Relaxed structures from a DFT study of F on Te's site in GeTe (R3m)

They can include metastable forms and reference structures, such as a clean host or a free molecule. Learned potentials proposed many of the starting structures, and made any amorphous part.

A periodic cell (FGe50Te49, atomic moments summing to 0.5 μB), relaxed in r2SCAN+rVV10:
100
Lattice="10.4285 -6.0209 -7.205 0 12.0418 -7.205 10.4285 6.0209 7.205" pbc="T T T"
Ge 10.444 3.453 -10.953
Ge 12.516 7.108 -10.869
Ge 8.422 7.098 -10.756
F 9.644 6.323 -9.613
Te 10.42 -1.163 -9.369
Te 8.36 2.465 -9.406
Te 12.491 2.454 -9.407
Te 6.22 6.063 -9.353
Te 14.602 6.083 -9.396
Te 12.506 9.629 -9.379
Te 4.167 9.678 -9.366
Te 8.341 9.669 -9.356
Te 16.683 9.676 -9.367
Ge 8.362 4.801 -7.279
Ge 12.491 4.815 -7.294
Ge 8.323 11.949 -7.27
Ge 12.521 11.948 -7.263
Ge 4.192 11.98 -7.267
Ge 16.667 11.982 -7.253
Ge 10.43 1.147 -7.245
Ge 2.109 8.393 -7.208
Ge 6.264 8.357 -7.233
Ge 10.429 8.397 -7.182
Ge 14.589 8.359 -7.228
Ge 18.756 8.401 -7.2
Te 10.41 -3.574 -5.763
Te 8.344 0.043 -5.767
Te 12.499 0.043 -5.767
Te 6.307 3.686 -5.786
Te 10.425 3.679 -5.763
Te 14.535 3.69 -5.807
Te 16.676 7.281 -5.751
Te 10.41 10.827 -5.811
Te 2.102 10.914 -5.777
Te 6.254 10.881 -5.766
Te 14.587 10.882 -5.76
Te 18.749 10.913 -5.764
Te 4.169 7.28 -5.749
Te 8.317 7.286 -5.717
Te 12.525 7.292 -5.706
Ge 8.349 2.337 -3.661
Ge 12.501 2.341 -3.658
Ge 6.272 -1.276 -3.625
Ge 10.436 -1.296 -3.628
Ge 14.592 -1.285 -3.621
Ge 4.18 2.336 -3.647
Ge 16.68 2.337 -3.642
Ge 2.096 5.919 -3.636
Ge 6.262 5.938 -3.64
Ge 10.398 5.932 -3.623
Ge 14.571 5.943 -3.648
Ge 18.768 5.935 -3.639
Ge 4.171 9.573 -3.647
Ge 8.321 9.58 -3.601
Ge 12.521 9.578 -3.596
Ge 16.683 9.569 -3.641
Ge 6.286 13.179 -3.637
Ge 10.436 13.214 -3.576
Ge 14.602 13.172 -3.632
Te 2.087 1.245 -2.167
Te 10.422 1.243 -2.176
Te 14.59 1.249 -2.169
Te 18.762 1.245 -2.168
Te 6.247 1.255 -2.165
Te 12.491 4.861 -2.159
Te 16.671 4.851 -2.161
Te 6.237 8.479 -2.15
Te 10.426 15.702 -2.17
Te 4.167 4.84 -2.148
Te 8.314 4.84 -2.14
Te 10.411 8.49 -2.122
Te 14.593 8.476 -2.149
Te 8.332 12.105 -2.123
Te 12.518 12.108 -2.122
Ge 18.76 3.536 -0.05
Ge 6.268 10.779 -0.058
Ge 14.609 10.782 -0.053
Ge 2.088 3.521 -0.024
Ge 6.208 3.51 -0.01
Ge 10.424 3.516 -0.034
Ge 14.605 3.533 -0.044
Ge 4.157 7.139 -0.048
Ge 8.336 7.126 -0.035
Ge 12.52 7.137 -0.034
Ge 16.704 7.15 -0.045
Ge 10.429 10.709 -0.041
Ge 10.428 18.018 -0.029
Te 8.322 2.429 1.434
Te 12.497 2.421 1.433
Te 16.677 2.449 1.441
Te 6.227 6.046 1.433
Te 10.419 6.05 1.439
Te 14.609 6.067 1.434
Te 8.325 9.667 1.437
Te 12.513 9.672 1.44
Te 4.071 2.383 1.546
Te 10.427 13.356 1.519
Ge 8.34 4.737 3.555
Ge 12.526 4.742 3.56
Ge 10.432 8.356 3.563

A periodic cell (FGe50Te49, charge +1), relaxed in r2SCAN+rVV10:
100
Lattice="10.4285 -6.0209 -7.205 0 12.0418 -7.205 10.4285 6.0209 7.205" pbc="T T T"
Ge 10.443 3.375 -11.029
Ge 12.739 7.335 -11.02
Ge 8.519 7.116 -10.768
F 9.836 6.331 -9.743
Te 10.439 -1.213 -9.385
Te 8.373 2.39 -9.433
Te 12.511 2.386 -9.441
Te 6.28 6.006 -9.373
Te 14.628 6.048 -9.437
Te 4.191 9.63 -9.384
Te 8.378 9.62 -9.37
Te 12.554 9.622 -9.432
Te 16.708 9.645 -9.387
Ge 8.361 4.832 -7.256
Ge 12.495 4.837 -7.261
Ge 10.437 8.417 -7.251
Ge 10.44 1.216 -7.238
Ge 6.287 8.418 -7.241
Ge 14.604 8.425 -7.236
Te 14.556 3.647 -5.852
Te 10.41 -3.605 -5.793
Te 8.356 0.007 -5.78
Te 12.517 0.004 -5.784
Te 6.314 3.642 -5.825
Te 10.433 3.615 -5.75
Te 4.191 7.226 -5.785
Te 8.345 7.229 -5.753
Te 16.694 7.228 -5.781
Te 2.099 10.839 -5.812
Te 6.271 10.83 -5.786
Te 10.44 10.783 -5.822
Te 14.611 10.839 -5.779
Te 18.765 10.86 -5.792
Te 12.53 7.231 -5.745
Ge 12.509 2.411 -3.656
Ge 2.119 5.977 -3.653
Ge 14.598 6.03 -3.653
Ge 4.185 9.633 -3.676
Ge 6.324 13.253 -3.651
Ge 6.302 -1.233 -3.634
Ge 10.437 -1.224 -3.647
Ge 14.638 -1.174 -3.646
Ge 4.185 2.378 -3.631
Ge 8.361 2.392 -3.637
Ge 16.707 2.406 -3.63
Ge 6.26 6.024 -3.636
Ge 10.45 6.003 -3.626
Ge 18.767 5.983 -3.645
Ge 8.345 9.638 -3.633
Ge 12.54 9.635 -3.63
Ge 16.699 9.636 -3.647
Ge 14.644 13.23 -3.638
Ge 10.468 13.257 -3.626
Te 2.1 1.207 -2.184
Te 6.264 1.194 -2.174
Te 10.439 1.198 -2.181
Te 14.611 1.22 -2.178
Te 18.786 1.212 -2.189
Te 4.173 4.804 -2.17
Te 8.334 4.81 -2.154
Te 12.509 4.822 -2.177
Te 16.683 4.812 -2.176
Te 6.252 8.443 -2.182
Te 14.614 8.431 -2.176
Te 10.433 8.452 -2.151
Te 8.365 12.059 -2.168
Te 12.534 12.053 -2.169
Te 10.449 15.658 -2.185
Ge 4.191 -0.033 -0.059
Ge 8.35 -0.036 -0.072
Ge 12.548 -0.002 -0.052
Ge 16.685 0.008 -0.05
Ge 18.773 3.621 -0.051
Ge 4.161 7.198 -0.072
Ge 16.715 7.213 -0.053
Ge 10.459 10.722 -0.063
Ge 6.285 10.863 -0.069
Ge 14.635 10.859 -0.071
Ge 12.557 14.458 -0.052
Ge 2.055 3.616 -0.042
Ge 6.36 3.641 -0.05
Ge 10.47 3.603 -0.047
Ge 14.64 3.599 -0.03
Ge 8.364 7.211 -0.046
Ge 12.55 7.203 -0.044
Ge 8.334 14.479 -0.04
Te 8.366 2.396 1.411
Te 12.529 2.388 1.424
Te 16.695 2.414 1.428
Te 6.258 6.027 1.41
Te 10.445 6.017 1.419
Te 14.634 6.031 1.421
Te 8.346 9.626 1.41
Te 12.541 9.626 1.409
Te 4.124 2.379 1.461
Te 10.435 13.306 1.46
Ge 8.363 4.818 3.552
Ge 12.542 4.814 3.559
Ge 10.45 8.431 3.551
Ge 10.434 6.026 7.158

A periodic cell (FGe50Te49, charge -1), relaxed in r2SCAN+rVV10:
100
Lattice="10.4285 -6.0209 -7.205 0 12.0418 -7.205 10.4285 6.0209 7.205" pbc="T T T"
Ge 12.022 7.413 -10.867
Ge 9.334 7.303 -10.756
Ge 10.424 3.719 -10.632
Te 8.433 9.601 -9.459
Te 10.434 -1.205 -9.407
Te 8.311 2.376 -9.356
Te 12.547 2.382 -9.36
Te 14.491 6.048 -9.372
Te 4.195 9.623 -9.382
Te 16.687 9.626 -9.385
Te 12.509 9.69 -9.435
F 10.399 5.053 -9.318
Te 6.317 6.034 -9.345
Ge 4.292 4.921 -7.368
Ge 10.438 1.216 -7.256
Ge 8.342 4.793 -7.26
Ge 12.535 4.796 -7.259
Ge 16.621 4.903 -7.32
Ge 10.452 8.447 -7.285
Ge 6.282 8.425 -7.246
Ge 14.601 8.428 -7.24
Ge 2.09 8.467 -7.233
Te 10.41 -3.571 -5.896
Te 8.329 0.004 -5.797
Te 12.547 0.008 -5.803
Te 6.295 3.635 -5.809
Te 10.433 3.593 -5.769
Te 14.578 3.634 -5.802
Te 4.194 7.245 -5.798
Te 8.36 7.234 -5.777
Te 12.529 7.232 -5.767
Te 16.683 7.244 -5.785
Te 6.259 10.845 -5.775
Te 10.44 10.797 -5.8
Te 14.621 10.847 -5.773
Te 2.09 10.856 -5.767
Te 18.783 10.857 -5.752
Ge 6.279 -1.243 -3.669
Ge 14.632 -1.189 -3.661
Ge 4.163 2.385 -3.651
Ge 16.719 2.393 -3.658
Ge 2.089 6.02 -3.659
Ge 18.775 6.02 -3.656
Ge 6.293 6.057 -3.652
Ge 10.443 -1.101 -3.637
Ge 8.35 2.435 -3.647
Ge 12.528 2.443 -3.642
Ge 10.435 6.021 -3.646
Ge 14.583 6.048 -3.648
Ge 8.36 9.638 -3.64
Ge 12.512 9.632 -3.635
Ge 4.163 9.698 -3.605
Ge 16.68 9.697 -3.581
Ge 6.197 13.212 -3.602
Ge 10.427 13.246 -3.633
Ge 14.653 13.198 -3.583
Te 2.082 1.198 -2.195
Te 6.269 1.185 -2.196
Te 10.436 1.244 -2.163
Te 14.614 1.208 -2.182
Te 18.8 1.203 -2.208
Te 4.181 4.81 -2.179
Te 8.355 4.823 -2.18
Te 12.515 4.824 -2.173
Te 16.684 4.809 -2.185
Te 6.271 8.438 -2.18
Te 10.438 8.418 -2.177
Te 14.589 8.425 -2.165
Te 8.339 12.04 -2.17
Te 12.511 12.034 -2.167
Te 10.436 15.646 -2.179
Ge 8.343 0.005 -0.054
Ge 2.219 3.684 -0.097
Ge 18.657 3.669 -0.096
Ge 4.199 7.243 -0.055
Ge 4.167 0.003 -0.035
Ge 12.543 0.025 -0.033
Ge 16.721 -0.006 -0.038
Ge 6.249 3.565 -0.047
Ge 10.435 3.613 -0.024
Ge 14.637 3.583 -0.023
Ge 16.68 7.241 -0.046
Ge 8.341 7.252 -0.035
Ge 12.524 7.26 -0.017
Ge 10.439 10.856 -0.025
Ge 8.354 14.501 -0.028
Te 4.174 2.416 1.437
Te 8.342 2.383 1.431
Te 12.524 2.4 1.444
Te 16.704 2.405 1.443
Te 6.271 6.011 1.415
Te 10.431 6.013 1.434
Te 14.609 6.012 1.437
Te 8.309 9.659 1.4
Te 12.549 9.654 1.41
Te 10.435 13.26 1.432
Ge 10.46 8.465 3.491
Ge 8.342 4.818 3.554
Ge 12.54 4.816 3.56
Ge 10.429 5.972 7.144

A periodic cell (FGe25Te24, charge -1), relaxed in r2SCAN+rVV10:
50
Lattice="0 0 -10.8076 10.4285 6.0209 -3.6025 0 -12.0418 -3.6025" pbc="T T T"
Te 8.348 -7.175 -16.539
Ge 6.213 -8.428 -14.503
Ge 8.563 -5.053 -13.731
Te 4.148 -2.34 -12.969
Te 0.014 -9.591 -12.885
Te 4.228 -9.556 -12.929
Te 2.093 -5.952 -12.905
Te 8.359 -2.351 -12.924
Te 6.293 1.231 -12.9
Te 6.187 -5.979 -12.814
Ge 9.885 -4.324 -11.566
Ge 4.036 0.099 -10.989
Ge 10.41 3.417 -11.041
Ge 0.017 -7.406 -10.92
Ge 8.247 -7.123 -10.88
Ge 2.006 -3.618 -10.865
Ge 4.058 -7.293 -10.803
Ge 6.118 -3.664 -10.786
Ge 8.297 -0.06 -10.744
Te 8.275 -4.761 -9.353
Te 2.113 -1.129 -9.38
Te 8.403 2.467 -9.384
Te 2.058 -8.478 -9.289
Te 6.253 -8.399 -9.286
Te 4.135 -4.787 -9.269
Te 0.012 -4.739 -9.278
Te 6.245 -1.155 -9.279
Ge 10.404 1.065 -7.393
Ge 6.203 -6.075 -7.282
Ge 2.127 1.095 -7.337
Ge 1.991 -6.083 -7.198
Ge 4.207 -2.492 -7.224
Ge 8.268 -2.368 -7.231
Ge 6.249 1.138 -7.241
F 0.905 0.162 -6.289
Te 4.196 -7.195 -5.709
Te 2.095 -3.577 -5.725
Te 6.276 -3.591 -5.673
Te 4.25 0.03 -5.715
Te 8.383 0.034 -5.728
Te 10.423 3.672 -5.669
Te 2.109 -10.782 -5.648
Te 0.019 -7.218 -5.646
Ge 4.094 -4.848 -3.677
Ge 6.155 -1.244 -3.74
Ge 10.411 5.926 -3.726
Ge 2.015 -8.454 -3.598
Ge 2.016 -1.19 -3.557
Ge 4.147 2.341 -3.605
Ge 8.268 2.504 -3.638

A periodic cell (FGe25Te24, charge -1), relaxed in r2SCAN+rVV10:
50
Lattice="0 0 -10.8076 10.4285 6.0209 -3.6025 0 -12.0418 -3.6025" pbc="T T T"
Te 8.299 -7.245 -16.668
Te 10.414 -3.635 -16.542
Ge 10.402 -1.194 -14.417
Ge 8.694 -5.617 -14.315
Te 6.279 -6.067 -13.065
Te 2.08 -6.013 -13.023
Te 8.412 -2.493 -12.961
Te 4.179 -2.413 -13.004
Te 6.277 1.176 -12.986
Ge 8.284 -0.134 -11.01
Ge 4.153 -7.207 -10.909
Ge 6.306 -3.671 -10.893
Ge 2.029 -3.595 -10.876
Ge 10.411 -3.559 -10.864
Ge 4.09 -0.043 -10.881
Ge 6.165 3.545 -10.883
Ge 2.107 -10.819 -10.758
Ge 9.978 4.067 -10.774
F 0.864 -11.505 -9.54
Te 0.003 -4.785 -9.356
Te 4.175 -4.805 -9.376
Te 8.37 -4.822 -9.366
Te 6.264 -1.24 -9.427
Te 4.146 2.385 -9.376
Te 8.306 2.389 -9.438
Te 2.145 -8.357 -9.348
Te 2.072 -1.206 -9.344
Ge 8.336 4.788 -7.417
Ge 6.149 -5.988 -7.34
Ge 2.07 -5.944 -7.264
Ge 8.331 -2.478 -7.279
Ge 6.254 1.157 -7.296
Ge 10.41 1.255 -7.28
Ge 4.163 -2.442 -7.211
Te 6.325 3.639 -5.862
Te 0.008 -7.236 -5.805
Te 4.162 -7.206 -5.781
Te 6.291 -3.639 -5.76
Te 8.355 -0.013 -5.769
Te 2.043 -3.518 -5.746
Te 4.251 0 -5.736
Ge 4.059 -4.824 -3.79
Ge 0.002 -12.039 -3.664
Ge 2.008 -8.495 -3.676
Ge 6.327 -1.263 -3.656
Ge 8.322 2.294 -3.732
Ge 4.14 2.388 -3.658
Ge 2.134 -1.26 -3.646
Te 0.019 -2.405 -2.15
Te 2.128 1.219 -2.16

A periodic cell (FGe50Te49, charge -1), relaxed in r2SCAN+rVV10:
100
Lattice="10.4285 -6.0209 -7.205 0 12.0418 -7.205 10.4285 6.0209 7.205" pbc="T T T"
Ge 9.986 4.036 -10.845
Ge 8.706 6.408 -10.785
Ge 12.516 7.181 -10.723
F 11.309 6.506 -9.482
Te 10.423 -1.138 -9.363
Te 8.285 2.477 -9.416
Te 12.441 2.554 -9.363
Te 6.297 6.016 -9.446
Te 4.18 9.68 -9.365
Te 12.541 9.721 -9.367
Te 16.688 9.695 -9.402
Te 14.661 6.074 -9.343
Te 8.366 9.632 -9.34
Ge 8.318 11.875 -7.376
Ge 10.435 1.159 -7.254
Ge 8.361 4.802 -7.277
Ge 12.519 4.785 -7.284
Ge 14.607 8.357 -7.255
Ge 6.263 8.364 -7.233
Ge 10.455 8.409 -7.196
Ge 4.149 11.975 -7.238
Te 18.715 10.88 -5.895
Te 8.344 0.043 -5.762
Te 12.494 0.053 -5.793
Te 6.312 3.702 -5.801
Te 10.432 3.675 -5.77
Te 14.551 3.686 -5.787
Te 16.691 7.255 -5.781
Te 10.43 10.839 -5.844
Te 6.258 10.869 -5.794
Te 14.576 10.902 -5.779
Te 10.418 -3.599 -5.726
Te 4.162 7.283 -5.749
Te 8.336 7.294 -5.721
Te 12.554 7.294 -5.729
Te 2.074 10.886 -5.745
Ge 14.619 -1.242 -3.667
Ge 8.344 2.366 -3.654
Ge 12.491 2.371 -3.66
Ge 16.718 2.368 -3.658
Ge 14.629 13.191 -3.66
Ge 6.32 -1.273 -3.584
Ge 10.393 -1.28 -3.598
Ge 4.17 2.366 -3.632
Ge 14.576 5.949 -3.643
Ge 2.079 6.041 -3.589
Ge 6.27 5.956 -3.633
Ge 10.437 5.988 -3.636
Ge 18.784 5.965 -3.649
Ge 8.341 9.547 -3.635
Ge 4.126 9.563 -3.586
Ge 12.507 9.578 -3.625
Ge 16.605 9.551 -3.627
Ge 6.275 13.188 -3.647
Ge 10.446 13.236 -3.591
Te 18.78 1.248 -2.191
Te 2.106 1.261 -2.178
Te 6.255 1.272 -2.163
Te 10.422 1.274 -2.175
Te 14.614 1.279 -2.186
Te 4.159 4.875 -2.153
Te 8.347 4.875 -2.164
Te 12.512 4.869 -2.166
Te 16.695 4.868 -2.165
Te 6.27 8.475 -2.155
Te 10.432 8.48 -2.16
Te 12.538 12.102 -2.157
Te 10.431 15.72 -2.198
Te 14.563 8.465 -2.141
Te 8.347 12.081 -2.147
Ge 12.516 -0.05 -0.072
Ge 16.553 0.026 -0.093
Ge 4.062 7.216 -0.138
Ge 14.599 10.803 -0.058
Ge 8.346 14.271 -0.097
Ge 2.064 3.517 -0.036
Ge 18.785 3.519 -0.034
Ge 6.268 3.586 -0.041
Ge 10.426 3.551 -0.021
Ge 14.647 3.569 -0.026
Ge 8.333 7.182 -0.035
Ge 12.529 7.199 -0.019
Ge 16.698 7.158 -0.025
Ge 6.269 10.771 -0.047
Ge 10.466 10.855 0.009
Ge 12.518 14.424 -0.01
Te 8.35 2.44 1.419
Te 4.175 2.466 1.432
Te 12.525 2.454 1.439
Te 6.217 6.106 1.396
Te 10.442 6.09 1.447
Te 8.356 9.688 1.446
Te 16.698 2.442 1.466
Te 14.618 6.081 1.453
Te 12.549 9.712 1.462
Te 10.416 13.313 1.453
Ge 8.337 4.734 3.48
Ge 12.54 4.75 3.546
Ge 10.436 8.38 3.559
Ge 10.471 5.99 7.163

A periodic cell (FGe25Te24, atomic moments summing to 0.5 μB), relaxed in r2SCAN+rVV10:
50
Lattice="0 0 -10.8076 10.4285 6.0209 -3.6025 0 -12.0418 -3.6025" pbc="T T T"
Ge 8.191 -4.755 -14.622
Ge 6.259 -8.424 -14.523
Ge 10.426 -1.289 -14.504
Te 6.312 -6 -13
Te 8.417 -2.434 -12.964
Te 0.056 -9.599 -12.938
Te 2.126 -5.98 -12.918
Te 4.251 -2.401 -12.872
Te 6.289 1.211 -12.921
Te 8.329 4.807 -12.932
Ge 10.408 3.436 -11.014
Ge 4.138 -7.183 -10.883
Ge 8.382 -7.192 -10.859
Ge 2.086 -3.613 -10.863
Ge 6.205 -3.599 -10.935
Ge 4.152 -0.01 -10.902
Ge 8.303 -0.014 -10.869
Ge 10.414 -3.611 -10.815
Te 2.151 -8.426 -9.388
Te 8.403 2.423 -9.385
Te 0.036 -4.756 -9.301
Te 4.22 -4.783 -9.342
Te 8.394 -4.799 -9.285
Te 2.138 -1.18 -9.347
Te 6.32 -1.203 -9.33
Te 4.138 2.385 -9.245
Ge 2.174 1.253 -7.412
Ge 6.238 -6.054 -7.307
Ge 2.085 -6.025 -7.294
Ge 10.351 -6.017 -7.266
Ge 4.073 -2.35 -7.314
Ge 8.311 -2.407 -7.262
Ge 6.261 1.17 -7.277
Ge 4.157 -9.631 -7.219
Ge 10.385 1.242 -7.222
Te 0.056 -7.242 -5.76
Te 2.11 -3.577 -5.777
Te 4.212 0.035 -5.768
Te 6.341 3.656 -5.755
Te 4.213 -7.202 -5.715
Te 6.323 -3.617 -5.701
Te 8.389 0.021 -5.721
F 0.407 -0.228 -4.812
Ge 1.814 -1.062 -3.826
Ge 2.075 -8.428 -3.68
Ge 8.278 2.431 -3.72
Ge 4.145 -4.807 -3.625
Ge 6.219 -1.232 -3.608
Te 0.006 -2.396 -2.083
Te 2.149 1.239 -2.067

A periodic cell (FGe25Te24, charge -1), relaxed in r2SCAN+rVV10:
50
Lattice="0 0 -10.8076 10.4285 6.0209 -3.6025 0 -12.0418 -3.6025" pbc="T T T"
Ge 8.376 -4.889 -14.201
Te 0.049 -9.625 -12.95
Te 2.086 -6.019 -12.961
Te 4.145 -2.365 -12.969
Te 4.173 -9.626 -12.945
Te 6.165 -6.004 -12.911
F 9.508 -5.606 -12.903
Te 8.331 -2.337 -12.889
Te 6.279 1.244 -12.927
Te 8.383 4.839 -12.92
Ge 4.353 0.118 -10.994
Ge 2.078 -3.74 -10.897
Ge 6.246 -3.619 -10.884
Ge 4.087 -7.256 -10.812
Ge 0.006 -7.201 -10.812
Ge 8.289 -7.236 -10.823
Ge 10.404 -3.544 -10.813
Ge 8.328 0.034 -10.826
Ge 6.218 3.582 -10.832
Te 0.019 -4.799 -9.361
Te 2.129 -1.199 -9.448
Te 6.29 -1.17 -9.375
Te 2.059 -8.501 -9.321
Te 6.258 -8.406 -9.334
Te 4.165 -4.806 -9.337
Te 8.309 -4.791 -9.31
Te 8.348 2.456 -9.282
Ge 6.49 1.33 -7.456
Ge 2.101 -6.125 -7.381
Ge 10.383 -5.976 -7.266
Ge 2.018 0.69 -7.255
Ge 4.144 -9.627 -7.228
Ge 6.352 -6.034 -7.244
Ge 4.23 -2.451 -7.195
Ge 8.392 -2.437 -7.236
Ge 10.381 1.257 -7.199
Ge 0.564 -1.566 -7.148
Te 0.012 -7.214 -5.766
Te 2.091 -3.548 -5.824
Te 2.098 -10.825 -5.739
Te 4.188 -7.189 -5.74
Te 6.298 -3.584 -5.723
Te 4.209 0.005 -5.723
Te 8.35 0.015 -5.738
Te 10.41 3.649 -5.729
Ge 2.296 -1.157 -3.9
Ge 8.482 2.515 -3.752
Ge 2.104 -8.488 -3.697
Ge 4.138 -4.813 -3.674
Ge 6.256 -1.218 -3.634

A periodic cell (FGe25Te24, charge +1), relaxed in HSE06:
50
Lattice="0 0 -10.8076 10.4285 6.0209 -3.6025 0 -12.0418 -3.6025" pbc="T T T"
Te 8.301 -7.21 -16.533
Te 10.401 -3.575 -16.536
Ge 8.467 -4.929 -14.372
Ge 10.42 -1.31 -14.444
F 9.781 -5.761 -13.402
Te 4.139 -2.372 -12.976
Te 4.147 -9.628 -12.904
Te 2.103 -5.994 -12.923
Te 6.252 -6.013 -12.938
Te 8.35 -2.38 -12.932
Te 6.237 1.206 -12.916
Te 10.424 1.259 -12.903
Ge 8.302 -0.057 -10.859
Ge 4.146 -0.019 -10.865
Ge 6.407 3.687 -10.915
Ge 4.174 -7.184 -10.848
Ge 8.307 -7.234 -10.818
Ge 2.085 -3.605 -10.829
Ge 6.254 -3.631 -10.796
Ge 10.372 -3.576 -10.78
Te 2.13 -8.415 -9.384
Te 6.291 -8.387 -9.351
Te 2.082 -1.168 -9.351
Te 10.417 -1.228 -9.36
Te 8.385 2.407 -9.391
Te 4.169 -4.793 -9.317
Te 8.309 -4.787 -9.284
Te 6.249 -1.183 -9.341
Ge 2.349 1.348 -7.466
Ge 0 -2.643 -7.396
Ge 2.095 -6.065 -7.243
Ge 6.211 -6.03 -7.221
Ge 4.177 -2.417 -7.226
Ge 8.286 -2.399 -7.224
Ge 6.294 1.178 -7.227
Te 2.087 -3.639 -5.767
Te 4.213 0.06 -5.78
Te 2.072 -10.823 -5.68
Te 4.157 -7.213 -5.697
Te 6.23 -3.582 -5.742
Te 8.349 0.026 -5.708
Te 10.415 3.614 -5.676
Ge 6.255 -1.215 -3.654
Ge 2.051 -8.434 -3.615
Ge 4.16 -4.853 -3.643
Ge 0.001 -4.795 -3.579
Ge 2.074 -1.252 -3.568
Ge 4.13 2.379 -3.575
Ge 8.284 2.416 -3.627
Ge 0.023 0.007 -0.012

A periodic cell (FGe25Te24, net moment 1 μB), relaxed in HSE06:
50
Lattice="0 0 -10.8076 10.4285 6.0209 -3.6025 0 -12.0418 -3.6025" pbc="T T T"
Te 8.286 -7.225 -16.508
Ge 8.438 -4.929 -14.353
F 9.711 -5.761 -13.329
Te 4.152 -2.367 -12.99
Te 0 -9.589 -12.928
Te 2.106 -5.994 -12.929
Te 6.232 -6.03 -12.938
Te 8.362 -2.384 -12.93
Te 6.265 1.227 -12.931
Te 4.084 -9.677 -12.839
Ge 4.174 -7.2 -10.854
Ge 4.161 0.016 -10.878
Ge 8.303 -0.034 -10.855
Ge 6.285 3.607 -10.879
Ge 0.005 -7.317 -10.835
Ge 8.325 -7.229 -10.846
Ge 2.086 -3.602 -10.827
Ge 6.266 -3.643 -10.807
Ge 10.404 -3.569 -10.809
Te 2.118 -8.428 -9.371
Te 6.305 -8.389 -9.351
Te 10.425 -1.229 -9.37
Te 2.092 -1.149 -9.362
Te 8.368 2.412 -9.386
Te 4.172 -4.801 -9.325
Te 8.329 -4.795 -9.301
Te 0.01 -4.737 -9.29
Te 6.26 -1.182 -9.346
Ge 0.006 -2.585 -7.364
Ge 2.2 1.23 -7.371
Ge 2.101 -6.067 -7.251
Ge 6.245 -6.032 -7.246
Ge 10.409 -6.026 -7.197
Ge 4.179 -2.407 -7.234
Ge 8.305 -2.4 -7.225
Ge 6.291 1.183 -7.238
Te 2.093 -3.627 -5.768
Te 6.235 -3.579 -5.753
Te 4.213 0.046 -5.769
Te 2.102 -10.813 -5.687
Te 4.183 -7.214 -5.712
Te 8.353 0.027 -5.716
Ge 6.266 -1.203 -3.661
Ge 8.317 2.449 -3.65
Ge 2.081 -8.45 -3.624
Ge 4.164 -4.852 -3.642
Ge 0.003 -4.779 -3.594
Ge 2.105 -1.224 -3.617
Ge 4.153 2.39 -3.597
Te 0.002 -2.386 -2.1

A periodic cell (FGe25Te24, charge -1), relaxed in HSE06:
50
Lattice="0 0 -10.8076 10.4285 6.0209 -3.6025 0 -12.0418 -3.6025" pbc="T T T"
Ge 6.211 -8.445 -14.428
Ge 4.193 -4.848 -14.422
Ge 9.352 -4.733 -14.357
Ge 10.424 -1.143 -14.4
Te 0.021 -9.601 -13.061
Te 2.135 -6.01 -12.985
Te 4.193 -2.407 -12.975
Te 8.405 -2.425 -13.034
Te 6.292 1.199 -12.951
Te 6.276 -6.046 -12.88
Te 8.385 4.841 -12.939
Ge 4.401 -7.088 -11.05
Ge 1.604 -10.619 -10.86
Ge 4.13 0.037 -10.897
Ge 8.333 -0.036 -10.873
Ge 6.283 -3.679 -10.797
Ge 2.089 -3.554 -10.834
Ge 10.383 3.667 -10.597
Te 4.19 -4.82 -9.35
Te 2.111 -1.164 -9.355
Te 6.262 -1.202 -9.363
Te 4.184 2.402 -9.353
Te 2.106 -8.392 -9.33
Te 8.357 -4.852 -9.331
Te 0.045 -4.797 -9.336
Te 8.306 2.31 -9.318
F 10.327 5.009 -9.315
Ge 0.152 -9.453 -7.491
Ge 6.414 -5.954 -7.346
Ge 8.229 -2.349 -7.288
Ge 10.418 1.199 -7.27
Ge 2.074 -6.016 -7.228
Ge 4.198 -2.414 -7.203
Ge 6.195 1.147 -7.199
Ge 8.296 4.769 -7.211
Te 0.027 -7.259 -5.766
Te 6.28 -3.6 -5.77
Te 4.212 -7.226 -5.728
Te 2.148 -3.667 -5.688
Te 4.11 0.011 -5.721
Te 8.347 -0.01 -5.74
Te 6.274 3.6 -5.735
Ge 2.281 -8.333 -3.778
Ge 6.17 -1.138 -3.773
Ge 2.145 -1.267 -3.593
Ge 4.163 2.381 -3.617
Ge 8.376 2.491 -3.633
Te 0.005 -2.455 -2.106
Te 2.108 1.209 -2.142
Ge 0.016 -0.058 -0.058

A periodic cell (FGe25Te24, charge +1), relaxed in DD-RSH-CAM:
50
Lattice="0 0 -10.8076 10.4285 6.0209 -3.6025 0 -12.0418 -3.6025" pbc="T T T"
Te 8.309 -7.207 -16.52
Te 10.406 -3.578 -16.52
Ge 10.421 -1.309 -14.465
Ge 8.473 -4.931 -14.379
F 9.761 -5.744 -13.397
Te 4.144 -2.375 -12.956
Te 4.159 -9.619 -12.886
Te 2.1 -5.995 -12.912
Te 6.259 -6.015 -12.923
Te 8.353 -2.386 -12.919
Te 6.236 1.21 -12.899
Te 10.427 1.248 -12.89
Ge 4.167 -7.183 -10.858
Ge 4.144 -0.01 -10.878
Ge 8.3 -0.05 -10.873
Ge 6.399 3.682 -10.937
Ge 8.306 -7.234 -10.832
Ge 2.08 -3.61 -10.841
Ge 6.261 -3.638 -10.809
Ge 10.368 -3.574 -10.789
Te 2.123 -8.422 -9.364
Te 8.384 2.417 -9.371
Te 6.294 -8.39 -9.335
Te 4.172 -4.783 -9.303
Te 8.314 -4.793 -9.266
Te 2.085 -1.171 -9.338
Te 6.247 -1.187 -9.33
Te 10.422 -1.224 -9.343
Ge 2.331 1.334 -7.473
Ge 0.003 -2.626 -7.404
Ge 2.097 -6.061 -7.261
Ge 6.209 -6.027 -7.237
Ge 4.175 -2.417 -7.239
Ge 8.284 -2.402 -7.239
Ge 6.288 1.172 -7.241
Te 4.204 0.055 -5.759
Te 2.075 -10.821 -5.669
Te 4.16 -7.221 -5.686
Te 2.09 -3.631 -5.748
Te 6.228 -3.58 -5.726
Te 8.359 0.028 -5.697
Te 10.414 3.615 -5.659
Ge 4.159 -4.861 -3.663
Ge 6.257 -1.208 -3.676
Ge 2.058 -8.436 -3.63
Ge 0.002 -4.787 -3.599
Ge 2.07 -1.254 -3.582
Ge 4.13 2.373 -3.597
Ge 8.287 2.408 -3.641
Ge 0.024 0.006 -0.032
